Relaxed structures: Ni3TeO6

One point defect at a time was put into Ni3TeO6: Ni vacancy (site 2 of 3); O interstitial. The perfect cell has 40 atoms. Its lattice was held, and the atoms relaxed.

A neutral Ni vacancy (site 2 of 3) in Ni3TeO6 (R3), 40-atom cell, spin-polarized, relaxed in PBEsol (VASP):
{"group": "R3", "cell": {"a": 10.136, "c": 13.747}, "sites": [["Ni", "3a", 0, 0, 0.0245], ["Ni", "3a", 0, 0, 0.5109], ["Ni", "9b", 0.1646, 0.8311, 0.3498], ["Ni", "9b", 0.1667, 0.3371, 0.5508], ["Ni", "9b", 0.1717, 0.8281, 0.8434], ["O", "9b", 0.0014, 0.6548, 0.1126], ["O", "9b", 0.0034, 0.1567, 0.1067], ["O", "9b", 0.0116, 0.1814, 0.4446], ["O", "9b", 0.014, 0.8426, 0.951], ["O", "9b", 0.0202, 0.3406, 0.9453], ["O", "9b", 0.1512, 0.151, 0.6144], ["O", "9b", 0.1525, 0.6819, 0.9497], ["O", "9b", 0.1659, 0.4869, 0.444], ["Te", "3a", 0, 0, 0.7108], ["Te", "9b", 0.1665, 0.8328, 0.0421]]}

A neutral O interstitial in Ni3TeO6 (R3), 40-atom cell, spin-polarized, relaxed in PBEsol (VASP):
41
Lattice="-5.0681 -2.9261 4.5822 5.0681 -2.9261 4.5822 0 5.8522 4.5822" pbc="T T T"
Ni 0.021 -0.007 0.187
Ni 2.566 -1.48 2.438
Ni -0.018 2.951 2.466
Ni 0.096 0.177 2.926
O -0.855 -2.092 3.397
O 1.843 -0.136 3.829
O -0.783 1.675 3.844
O -0.758 -0.898 4.213
Ni -2.522 1.426 4.766
Ni 2.534 1.429 4.798
Te -2.548 -1.452 5.228
Te 2.545 -1.507 5.185
Te 0.018 2.943 5.207
O -1.791 2.734 6.026
O 0.849 4.539 6.05
O -1.526 -2.942 6.087
O 3.538 -2.939 6.117
O 0.843 -1.667 6.135
O -4.3 -1.538 6.088
O 3.29 0.078 6.113
O 0.963 1.448 6.11
O -1.814 0.117 6.204
Ni 0.002 -0.064 7.024
Ni -2.529 4.286 6.976
Ni 0.022 -2.98 7.537
Ni 2.541 1.42 7.546
Ni -2.547 1.427 7.567
O -0.99 -4.437 8.432
O 1.8 -3.096 8.412
O -0.769 -1.393 8.441
O 1.53 -0.062 8.427
O -3.537 -0.047 8.448
O -0.755 1.219 8.433
O 4.328 1.346 8.437
O -3.298 3.046 8.429
O 1.794 3.024 8.43
Ni 0.06 2.746 9.339
Te 0.001 -0.08 9.765
O 0.984 -1.497 10.693
O -1.737 -0.166 10.695
O 0.748 1.493 10.723
